Relaxed structures: CH4

Hydrostatic pressure was applied to CH4. The atoms and the lattice relaxed at each pressure.

CH4 (I-43m), relaxed in rVV10 (VASP) (doubtful: two programs disagree under rVV10):
{"group": "I-43m", "cell": {"a": 4.404}, "sites": [["C", "2a", 0, 0, 0], ["H", "8c", 0.1435, 0.1435, 0.8565]]}

CH4 (I-43m), relaxed in PBEsol+D3(BJ) (our DFT code):
{"group": "I-43m", "cell": {"a": 4.495}, "sites": [["C", "2a", 0, 0, 0], ["H", "8c", 0.1411, 0.1411, 0.8589]]}

CH4 (I-43m), relaxed in vdW-DF3-opt2 (Quantum ESPRESSO) (doubtful: the pseudopotential, basis or grid may have caused an error):
{"group": "I-43m", "cell": {"a": 4.492}, "sites": [["C", "2a", 0, 0, 0], ["H", "8c", 0.1417, 0.1417, 0.8583]]}

CH4 (I-43m), relaxed in r2SCAN+D4 (VASP) (doubtful: the pseudopotential, basis or grid may have caused an error):
{"group": "I-43m", "cell": {"a": 4.465}, "sites": [["C", "2a", 0, 0, 0], ["H", "8c", 0.1409, 0.1409, 0.8591]]}

CH4 (I-43m), relaxed in vdW-DF-C09 (SIESTA):
{"group": "I-43m", "cell": {"a": 4.516}, "sites": [["C", "2a", 0, 0, 0], ["H", "8c", 0.1438, 0.1438, 0.8562]]}

CH4 (I-43m), at 0.5 GPa, relaxed in rVV10 (VASP) (doubtful: two programs disagree under rVV10):
{"group": "I-43m", "cell": {"a": 4.312}, "sites": [["C", "2a", 0, 0, 0], ["H", "8c", 0.1465, 0.1465, 0.8535]]}

CH4 (I-43m), at 0.5 GPa, relaxed in PBEsol+D3(BJ) (our DFT code):
{"group": "I-43m", "cell": {"a": 4.335}, "sites": [["C", "2a", 0, 0, 0], ["H", "8c", 0.1462, 0.1462, 0.8538]]}

CH4 (I-43m), at 0.5 GPa, relaxed in vdW-DF3-opt2 (Quantum ESPRESSO) (doubtful: the pseudopotential, basis or grid may have caused an error):
{"group": "I-43m", "cell": {"a": 4.369}, "sites": [["C", "2a", 0, 0, 0], ["H", "8c", 0.1456, 0.1456, 0.8544]]}

CH4 (I-43m), at 0.5 GPa, relaxed in r2SCAN+D4 (VASP) (doubtful: the pseudopotential, basis or grid may have caused an error):
{"group": "I-43m", "cell": {"a": 4.349}, "sites": [["C", "2a", 0, 0, 0], ["H", "8c", 0.1446, 0.1446, 0.8554]]}

CH4 (I-43m), at 0.5 GPa, relaxed in vdW-DF-C09 (SIESTA):
{"group": "I-43m", "cell": {"a": 4.321}, "sites": [["C", "2a", 0, 0, 0], ["H", "8c", 0.1502, 0.1502, 0.8498]]}

CH4 (I-43m), at 1 GPa, relaxed in PBEsol+D3(BJ) (our DFT code):
{"group": "I-43m", "cell": {"a": 4.243}, "sites": [["C", "2a", 0, 0, 0], ["H", "8c", 0.1494, 0.1494, 0.8506]]}

CH4 (I-43m), at 1 GPa, relaxed in vdW-DF3-opt2 (Quantum ESPRESSO) (doubtful: the pseudopotential, basis or grid may have caused an error):
{"group": "I-43m", "cell": {"a": 4.289}, "sites": [["C", "2a", 0, 0, 0], ["H", "8c", 0.1483, 0.1483, 0.8517]]}

CH4 (I-43m), at 1 GPa, relaxed in r2SCAN+D4 (VASP) (doubtful: the pseudopotential, basis or grid may have caused an error):
{"group": "I-43m", "cell": {"a": 4.273}, "sites": [["C", "2a", 0, 0, 0], ["H", "8c", 0.147, 0.147, 0.853]]}

CH4 (I-43m), at 1 GPa, relaxed in vdW-DF-C09 (SIESTA):
{"group": "I-43m", "cell": {"a": 4.202}, "sites": [["C", "2a", 0, 0, 0], ["H", "8c", 0.1544, 0.1544, 0.8456]]}

CH4 (I-43m), at 1.5 GPa, relaxed in rVV10 (VASP) (doubtful: two programs disagree under rVV10):
{"group": "I-43m", "cell": {"a": 4.195}, "sites": [["C", "2a", 0, 0, 0], ["H", "8c", 0.1505, 0.1505, 0.8495]]}

CH4 (I-43m), at 1.5 GPa, relaxed in PBEsol+D3(BJ) (our DFT code):
{"group": "I-43m", "cell": {"a": 4.177}, "sites": [["C", "2a", 0, 0, 0], ["H", "8c", 0.1517, 0.1517, 0.8483]]}

CH4 (I-43m), at 1.5 GPa, relaxed in vdW-DF3-opt2 (Quantum ESPRESSO) (doubtful: the pseudopotential, basis or grid may have caused an error):
{"group": "I-43m", "cell": {"a": 4.228}, "sites": [["C", "2a", 0, 0, 0], ["H", "8c", 0.1504, 0.1504, 0.8496]]}

CH4 (I-43m), at 1.5 GPa, relaxed in r2SCAN+D4 (VASP) (doubtful: the pseudopotential, basis or grid may have caused an error):
{"group": "I-43m", "cell": {"a": 4.214}, "sites": [["C", "2a", 0, 0, 0], ["H", "8c", 0.149, 0.149, 0.851]]}

CH4 (I-43m), at 1.5 GPa, relaxed in vdW-DF-C09 (SIESTA):
{"group": "I-43m", "cell": {"a": 4.13}, "sites": [["C", "2a", 0, 0, 0], ["H", "8c", 0.157, 0.157, 0.843]]}

CH4 (I-43m), at 2 GPa, relaxed in HSE06+D3 (VASP) (doubtful: two programs disagree under rVV10):
{"group": "I-43m", "cell": {"a": 4.186}, "sites": [["C", "2a", 0, 0, 0], ["H", "8c", 0.1498, 0.1498, 0.8502]]}

CH4 (I-43m), at 2 GPa, relaxed in rVV10 (VASP) (doubtful: two programs disagree under rVV10):
{"group": "I-43m", "cell": {"a": 4.152}, "sites": [["C", "2a", 0, 0, 0], ["H", "8c", 0.152, 0.152, 0.848]]}

CH4 (I-43m), at 2 GPa, relaxed in r2SCAN+D3(BJ) (our DFT code) (doubtful: two programs disagree under rVV10):
{"group": "I-43m", "cell": {"a": 4.179}, "sites": [["C", "2a", 0, 0, 0], ["H", "8c", 0.15, 0.15, 0.85]]}

CH4 (I-43m), at 2 GPa, relaxed in PBEsol+D3(BJ) (our DFT code):
{"group": "I-43m", "cell": {"a": 4.125}, "sites": [["C", "2a", 0, 0, 0], ["H", "8c", 0.1535, 0.1535, 0.8465]]}

CH4 (I-43m), at 2 GPa, relaxed in vdW-DF3-opt2 (Quantum ESPRESSO) (doubtful: the pseudopotential, basis or grid may have caused an error):
{"group": "I-43m", "cell": {"a": 4.178}, "sites": [["C", "2a", 0, 0, 0], ["H", "8c", 0.1521, 0.1521, 0.8479]]}

CH4 (I-43m), at 2 GPa, relaxed in r2SCAN+D4 (VASP) (doubtful: the pseudopotential, basis or grid may have caused an error):
{"group": "I-43m", "cell": {"a": 4.167}, "sites": [["C", "2a", 0, 0, 0], ["H", "8c", 0.1506, 0.1506, 0.8494]]}

CH4 (I-43m), at 2 GPa, relaxed in vdW-DF-C09 (SIESTA):
{"group": "I-43m", "cell": {"a": 4.077}, "sites": [["C", "2a", 0, 0, 0], ["H", "8c", 0.159, 0.159, 0.841]]}
